HfTi5NbN7 (Imm2)

The starting structure is that of TiN (Fm-3m), with 1/7 of the Ti replaced by Nb and 1/7 of the Ti replaced by Hf in one ordered arrangement.

How was it computed?
Our DFT code relaxed the cell in r2SCAN, with our DFT code's soft PAW datasets, plane waves to 500 eV, Gaussian smearing of 0.1 eV. A copy was also relaxed with PBEsol (our DFT code) and the machine-learned potential PET-OMAD-S.

Computing times, on virtual CPUs of a shared AMD EPYC server
Method | k-points | One run
r2SCAN (our DFT code) | 10×10×10 | 2.1 min on 2 CPUs
r2SCAN (VASP) | 10×10×10 | not given
PBEsol (our DFT code) | 10×10×10 | 80 s on 2 CPUs
mBEEF (VASP) | 10×10×10 | not given
r2SCAN+SOC (our DFT code) | 10×10×10 | 2.3 min on 6 CPUs
HSE06 (our DFT code) | 10×10×10 | 1.7 min on 16 CPUs
PET-OMAD-S | n/a | under 1 s on 1 CPU
One run is the wall time to compute the 14-atom cell from scratch, at fixed geometry with those k-points, plus any analysis of its bands, orbitals and charges, which differs between methods.

The density of states is a broadened average over interpolated bands, and can be 20% or more from the value at the Fermi level itself. The k-mesh alone can make changes of about 3% in the density of states, so its trend here is hardly resolved.

Where are the atoms?
Orthorhombic, Imm2 (No. 44), with a = 3.036 Å, b = 4.317 Å, c = 21.380 Å
N 2b (1/2, 0, 0.4979), 2b (1/2, 0, 0.0676), 2b (0, 1/2, 0.1390), 2b (1/2, 0, 0.2176), 2b (0, 1/2, 0.2919), 2b (1/2, 0, 0.3584), 2b (0, 1/2, 0.4280)
Ti 2a (0, 0, 0.9977), 2a (0, 0, 0.5652), 2a (0, 0, 0.2885), 2a (0, 0, 0.8589), 2a (0, 0, 0.4288)
Nb 2a (0, 0, 0.7185)
Hf 2a (0, 0, 0.1418)

What is known of its stability?
At 0 K, PBEsol finds no imaginary vibration at the zone centre, though PET-OMAD-S finds it unstable, with imaginary vibration in a supercell of 56 atoms (down to 192i cm⁻¹).

What does the calculation predict?
Property | Method and value
Formation energy (eV/atom) | r2SCAN gives −1.810, PBEsol gives −1.797, PET-OMAD-S gives −1.838
Bulk modulus (GPa) | PBEsol gives 298, PET-OMAD-S gives 266
Density of states within 0.4 eV of E_F (states/eV per atom) | r2SCAN gives 0.41, PBEsol gives 0.41
Shear modulus (GPa) | PBEsol gives 187, PET-OMAD-S gives 144